Relaxed structures: Ga8Se5S3

In Ga8Se5S3, every Ga atom was replaced by Al or In. Each began in the structure of Ga8Se5S3, and the atoms and the lattice relaxed within its symmetry.

Al8Se5S3 (P3m1), held on the lattice of Ga8Se5S3, relaxed in PBE+D3(BJ):
{"group": "P3m1", "cell": {"a": 3.706, "c": 31.373}, "sites": [["Al", "1a", 0, 0, 0.2067], ["Al", "1a", 0, 0, 0.2881], ["Al", "1a", 0, 0, 0.7106], ["Al", "1a", 0, 0, 0.7921], ["Al", "1b", "1/3", "2/3", 0.04], ["Al", "1b", "1/3", "2/3", 0.4628], ["Al", "1b", "1/3", "2/3", 0.5442], ["Al", "1b", "1/3", "2/3", 0.9585], ["S", "1a", 0, 0, 0.0715], ["S", "1c", "2/3", "1/3", 0.6792], ["S", "1c", "2/3", "1/3", 0.8235], ["Se", "1a", 0, 0, 0.4252], ["Se", "1a", 0, 0, 0.5818], ["Se", "1a", 0, 0, 0.921], ["Se", "1c", "2/3", "1/3", 0.1691], ["Se", "1c", "2/3", "1/3", 0.3257]]}
